Pt3Pd3GeSi2 (P-62m)

The starting structure is that of Pd2Si (P-62m), with 1/2 of the Pd replaced by Pt and 1/3 of the Si replaced by Ge in one ordered arrangement.

How was it computed?
Structure relaxed by r2SCAN in the program VASP. Relaxed separately: PBE (VASP) and the machine-learned potential PET-OMat-S.

Computing times, on virtual CPUs of a shared server
Method | k-points | One run
r2SCAN (VASP) | 6×6×9 | not given
r2SCAN (GPAW) | 6×6×9 | 10 min on 8 CPUs
PBE (VASP) | 6×6×9 | not given
LAK (VASP) | 6×6×9 | not given
PET-OMat-S | n/a | under 1 s on 1 CPU
One run is the wall time to compute the 9-atom cell from scratch, at fixed geometry with those k-points, plus any analysis of its bands, orbitals and charges, which differs between methods.

The density of states is a broadened average over interpolated bands, and can be 20% or more from the value at the Fermi level itself.

Where are the atoms?
The crystal is hexagonal (P-62m). Its primitive cell in POSCAR format:
Pt3Pd3GeSi2
1.0
3.2235 -5.5833 0
3.2235 5.5833 0
0 0 3.7089
Si Ge Pd Pt
2 1 3 3
Direct
0.3333 0.6667 0
0.6667 0.3333 0
0 0 0.5
0 0.3968 0.5
0.6032 0.6032 0.5
0.3968 0 0.5
0 0.7251 0
0.2749 0.2749 0
0.7251 0 0

What is known of its stability?
At 0 K, PET-OMat-S finds no imaginary vibration in a supercell of 72 atoms.

What does the calculation predict?
Method | Formation energy (eV/atom) | Volume per atom (Å³) | Bulk modulus (GPa) | Density of states at E_F (states/eV per atom)
r2SCAN | −0.639 | 14.83 | n/a | 0.18
PBE | −0.616 | 15.13 | n/a | 0.20
PET-OMat-S | −0.622 | 15.16 | 180 | n/a

It has no band gap in r2SCAN, and the states at the Fermi level are mainly Pd d and Pt d.